Relaxed structures: Cu2CdSiSTe2Se

Shear strain was applied to Cu2CdSiSTe2Se between [100] and [010]. The strain is the decrease of the right angle between them, in hundredths of a radian. Indices refer to the conventional cell of the ordered crystal (Cm). Only the atoms relaxed in the strained cells.

Cu2CdSiSTe2Se (Cm), relaxed in LDA (VASP):
{"group": "Cm", "cell": {"a": 8.129, "b": 8.208, "c": 6.831, "beta": 126.0}, "sites": [["Cd", "2a", 0.0251, 0.5, 0.5504], ["Cu", "4b", 0.4921, 0.2634, 0.9856], ["S", "2a", 0.4156, 0.5, 0.7842], ["Se", "2a", 0.3652, 0, 0.798], ["Si", "2a", 0.0105, 0, 0.545], ["Te", "4b", 0.3728, 0.2671, 0.2522]]}

Cu2CdSiSTe2Se (Cm), relaxed in r2SCAN+SOC (our DFT code):
{"group": "Cm", "cell": {"a": 8.283, "b": 8.369, "c": 6.925, "beta": 126.22}, "sites": [["Cd", "2a", 0.0245, 0.5, 0.5497], ["Cu", "4b", 0.4924, 0.2642, 0.9865], ["S", "2a", 0.4169, 0.5, 0.7797], ["Se", "2a", 0.36, 0, 0.7936], ["Si", "2a", 0.0114, 0, 0.5455], ["Te", "4b", 0.3743, 0.2694, 0.2558]]}

Cu2CdSiSTe2Se (Cm), relaxed in AM05 (SIESTA):
{"group": "Cm", "cell": {"a": 8.279, "b": 8.385, "c": 6.916, "beta": 126.13}, "sites": [["Cd", "2a", 0.0281, 0.5, 0.5552], ["Cu", "4b", 0.4907, 0.2662, 0.9829], ["S", "2a", 0.4161, 0.5, 0.7813], ["Se", "2a", 0.3625, 0, 0.797], ["Si", "2a", 0.0096, 0, 0.5422], ["Te", "4b", 0.3742, 0.2671, 0.2559]]}

Cu2CdSiSTe2Se (Cm), +1.2% shear strain between [100] and [010], relaxed in HSE06 (our DFT code):
8
Lattice="-4.1631 -4.2369 0.0005 -4.113 4.1868 0.0005 4.0875 0.0247 -5.6285" pbc="T T T"
Te -2.147 -2.298 -4.16
Te -2.115 2.271 -4.159
Si -6.323 -0.039 -2.557
Cd -2.108 -0.014 -2.562
S 0.213 0.005 -1.266
Se -4.465 -0.029 -1.173
Cu -4.152 -2.247 -0.065
Cu -4.127 2.199 -0.076

Cu2CdSiSTe2Se (Cm), +1.2% shear strain between [100] and [010], relaxed in PBEsol (our DFT code):
8
Lattice="-4.1277 -4.1647 0 -4.078 4.1155 0 4.0522 0.0243 -5.553" pbc="T T T"
Te -2.131 -2.232 -4.146
Te -2.099 2.207 -4.147
Si -6.274 -0.037 -2.527
Cd -2.079 -0.013 -2.495
S 0.189 0.004 -1.207
Se -4.403 -0.029 -1.124
Cu -4.119 -2.211 -0.074
Cu -4.094 2.161 -0.088

Cu2CdSiSTe2Se (Cm), +1.2% shear strain between [100] and [010], relaxed in r2SCAN (our DFT code):
8
Lattice="-4.168 -4.2095 0.0005 -4.1179 4.1597 0.0005 4.0924 0.0246 -5.5832" pbc="T T T"
Te -2.155 -2.268 -4.154
Te -2.123 2.243 -4.155
Si -6.331 -0.038 -2.537
Cd -2.097 -0.013 -2.514
Se -4.46 -0.029 -1.152
S 0.214 0.004 -1.231
Cu -4.164 -2.236 -0.067
Cu -4.138 2.186 -0.08

Cu2CdSiSTe2Se (Cm), +1.2% shear strain between [100] and [010], relaxed in r2SCAN+SOC (our DFT code):
8
Lattice="-4.1666 -4.2092 0.0005 -4.1164 4.1594 0.0005 4.091 0.0246 -5.5869" pbc="T T T"
Te -2.154 -2.268 -4.158
Te -2.122 2.241 -4.156
Si -6.329 -0.038 -2.538
Cd -2.096 -0.015 -2.515
Se -4.457 -0.028 -1.153
S 0.213 0.005 -1.231
Cu -4.161 -2.234 -0.068
Cu -4.138 2.187 -0.081

Cu2CdSiSTe2Se (Cm), +1.2% shear strain between [100] and [010], relaxed in AM05 (SIESTA):
8
Lattice="-4.1642 -4.2174 -0.0038 -4.1141 4.1676 -0.0037 4.0829 0.0246 -5.5826" pbc="T T T"
Te -2.156 -2.252 -4.158
Te -2.124 2.227 -4.16
Si -6.331 -0.038 -2.563
Cd -2.094 -0.012 -2.486
S 0.197 0.004 -1.222
Se -4.45 -0.029 -1.137
Cu -4.157 -2.258 -0.092
Cu -4.131 2.206 -0.107

Cu2CdSiSTe2Se (Cm), +2.4% shear strain between [100] and [010], relaxed in HSE06 (our DFT code):
8
Lattice="-4.1881 -4.262 0.0005 -4.0879 4.1618 0.0005 4.0875 0.0495 -5.6285" pbc="T T T"
Te -2.163 -2.312 -4.159
Te -2.1 2.257 -4.159
Si -6.323 -0.077 -2.557
Cd -2.108 -0.028 -2.562
S 0.214 0.009 -1.266
Se -4.465 -0.057 -1.174
Cu -4.165 -2.272 -0.059
Cu -4.115 2.174 -0.082

Cu2CdSiSTe2Se (Cm), +2.4% shear strain between [100] and [010], relaxed in PBEsol (our DFT code):
8
Lattice="-4.1526 -4.1893 0 -4.0532 4.0908 0 4.0522 0.0486 -5.553" pbc="T T T"
Te -2.147 -2.244 -4.146
Te -2.083 2.194 -4.148
Si -6.274 -0.075 -2.527
Cd -2.079 -0.025 -2.495
S 0.189 0.007 -1.207
Se -4.403 -0.057 -1.124
Cu -4.132 -2.236 -0.067
Cu -4.082 2.136 -0.095

Cu2CdSiSTe2Se (Cm), +2.4% shear strain between [100] and [010], relaxed in r2SCAN (our DFT code):
8
Lattice="-4.1931 -4.2344 0.0005 -4.0928 4.1349 0.0005 4.0924 0.0491 -5.5832" pbc="T T T"
Te -2.17 -2.281 -4.154
Te -2.107 2.23 -4.155
Si -6.331 -0.076 -2.537
Cd -2.097 -0.026 -2.514
Se -4.46 -0.058 -1.152
S 0.214 0.008 -1.231
Cu -4.176 -2.261 -0.061
Cu -4.126 2.161 -0.086

Cu2CdSiSTe2Se (Cm), +2.4% shear strain between [100] and [010], relaxed in r2SCAN+SOC (our DFT code):
8
Lattice="-4.1916 -4.2341 0.0005 -4.0913 4.1346 0.0005 4.091 0.0491 -5.5869" pbc="T T T"
Te -2.17 -2.281 -4.158
Te -2.106 2.227 -4.156
Si -6.329 -0.076 -2.539
Cd -2.096 -0.029 -2.515
Se -4.457 -0.057 -1.153
S 0.213 0.009 -1.231
Cu -4.174 -2.259 -0.062
Cu -4.125 2.162 -0.088

Cu2CdSiSTe2Se (Cm), +2.4% shear strain between [100] and [010], relaxed in AM05 (SIESTA):
8
Lattice="-4.1893 -4.2423 -0.0038 -4.089 4.1426 -0.0037 4.0829 0.0492 -5.5826" pbc="T T T"
Te -2.174 -2.265 -4.158
Te -2.108 2.214 -4.16
Si -6.331 -0.076 -2.563
Cd -2.093 -0.026 -2.487
S 0.197 0.009 -1.222
Se -4.449 -0.058 -1.138
Cu -4.17 -2.282 -0.084
Cu -4.119 2.181 -0.115

Cu2CdSiSTe2Se (Cm), +3.6% shear strain between [100] and [010], relaxed in HSE06 (our DFT code):
8
Lattice="-4.2132 -4.287 0.0005 -4.0629 4.1368 0.0005 4.0875 0.0742 -5.6285" pbc="T T T"
Te -2.179 -2.322 -4.157
Te -2.085 2.247 -4.162
Si -6.322 -0.115 -2.557
Cd -2.107 -0.037 -2.562
S 0.215 0.011 -1.266
Se -4.465 -0.089 -1.173
Cu -4.18 -2.299 -0.054
Cu -4.101 2.146 -0.089

Cu2CdSiSTe2Se (Cm), +3.6% shear strain between [100] and [010], relaxed in PBEsol (our DFT code):
8
Lattice="-4.1774 -4.2139 0 -4.0284 4.0662 0 4.0522 0.0729 -5.553" pbc="T T T"
Te -2.163 -2.257 -4.146
Te -2.068 2.182 -4.148
Si -6.274 -0.112 -2.527
Cd -2.079 -0.038 -2.494
S 0.19 0.011 -1.206
Se -4.403 -0.086 -1.125
Cu -4.144 -2.261 -0.06
Cu -4.069 2.111 -0.102

Cu2CdSiSTe2Se (Cm), +3.6% shear strain between [100] and [010], relaxed in r2SCAN (our DFT code):
8
Lattice="-4.2182 -4.2593 0.0005 -4.0677 4.11 0.0005 4.0924 0.0737 -5.5832" pbc="T T T"
Te -2.186 -2.294 -4.154
Te -2.092 2.217 -4.156
Si -6.331 -0.114 -2.538
Cd -2.097 -0.039 -2.514
Se -4.46 -0.087 -1.152
S 0.215 0.012 -1.231
Cu -4.189 -2.286 -0.054
Cu -4.113 2.136 -0.093

Cu2CdSiSTe2Se (Cm), +3.6% shear strain between [100] and [010], relaxed in LDA (VASP):
8
Lattice="-4.1384 -4.177 0.0003 -3.9908 4.0306 0.0003 4.0148 0.0723 -5.5265" pbc="T T T"
Te -2.143 -2.229 -4.131
Te -2.049 2.155 -4.134
Si -6.217 -0.111 -2.514
Cd -2.055 -0.037 -2.483
S 0.18 0.01 -1.192
Se -4.351 -0.085 -1.116
Cu -4.108 -2.237 -0.059
Cu -4.033 2.086 -0.1

Cu2CdSiSTe2Se (Cm), +3.6% shear strain between [100] and [010], relaxed in r2SCAN+SOC (our DFT code):
8
Lattice="-4.2167 -4.259 0.0005 -4.0663 4.1097 0.0005 4.091 0.0737 -5.5869" pbc="T T T"
Te -2.185 -2.293 -4.156
Te -2.091 2.216 -4.158
Si -6.329 -0.114 -2.539
Cd -2.096 -0.039 -2.515
Se -4.458 -0.087 -1.153
S 0.214 0.012 -1.231
Cu -4.188 -2.286 -0.055
Cu -4.112 2.136 -0.094

Cu2CdSiSTe2Se (Cm), +3.6% shear strain between [100] and [010], relaxed in AM05 (SIESTA):
8
Lattice="-4.2143 -4.2673 -0.0038 -4.064 4.1177 -0.0037 4.0829 0.0739 -5.5826" pbc="T T T"
Te -2.192 -2.277 -4.157
Te -2.093 2.202 -4.161
Si -6.329 -0.114 -2.563
Cd -2.09 -0.037 -2.486
S 0.2 0.013 -1.221
Se -4.448 -0.089 -1.139
Cu -4.185 -2.308 -0.075
Cu -4.108 2.155 -0.125
